Computed properties of Y6CuSe3S2 (C2/m)

The starting structure is a calculated one from the Alexandria database (agm004628198).

How was it computed?
Our DFT code relaxed the cell in r2SCAN, with our DFT code's soft PAW datasets, plane waves to 500 eV, Gaussian smearing of 0.1 eV. That geometry also served for the hybrid HSE06 (our DFT code). A copy was also relaxed with PBEsol (our DFT code).

Computing times, on virtual CPUs of a shared AMD EPYC server
Method | k-points | One run
r2SCAN (our DFT code) | 5×5×5 | 1.9 min on 1 CPU
r2SCAN (VASP) | 5×5×5 | not given
PBEsol (our DFT code) | 5×5×5 | 83 s on 1 CPU
HSE06 (our DFT code) | 5×5×5 | 86 s on 8 CPUs
HISS (our DFT code) | 5×5×5 | 86 s on 8 CPUs
One run is the wall time to compute the 12-atom cell from scratch, at fixed geometry with those k-points, plus any analysis of its bands, orbitals and charges, which differs between methods.

The formation energy's elemental references include the S8 molecule. HSE06 tends to make a metal's bands too wide and its moments too large, so a GGA is often nearer to measurement. The density of states is a broadened average over interpolated bands, and can be 20% or more from the value at the Fermi level itself.

Where are the atoms?
The crystal is monoclinic (C2/m). Its primitive cell in fractional coordinates:
a, b, c = 6.941, 6.941, 7.011 Å; α, β, γ = 99.51°, 99.51°, 119.91°
S 0.6657 0.3343 0
S 0.3343 0.6657 0
Cu 0 0 0
Se 0.5 0.5 0.5
Se 0.8289 0.1711 0.5
Se 0.1711 0.8289 0.5
Y 0.2488 0.2488 0.7664
Y 0.7512 0.7512 0.2336
Y 0.0768 0.4033 0.2323
Y 0.9232 0.5967 0.7677
Y 0.5967 0.9232 0.7677
Y 0.4033 0.0768 0.2323

What does the calculation predict?
Property | r2SCAN | HSE06 | PBEsol
Formation energy (eV/atom) | −1.867 | n/a | −1.705
Volume per atom (Å³) | 23.03 | n/a | 22.03
Bulk modulus (GPa) | n/a | n/a | 85
Density of states within 0.4 eV of E_F (states/eV per atom) | 0.37 | 0.31 | 0.42
Shear modulus (GPa) | n/a | n/a | 47

It has no band gap in r2SCAN, and the states at the Fermi level are mainly Y d. It has none in HSE06 or HISS either.

What is known of its stability?
At 0 K, PBEsol finds no imaginary vibration at the zone centre.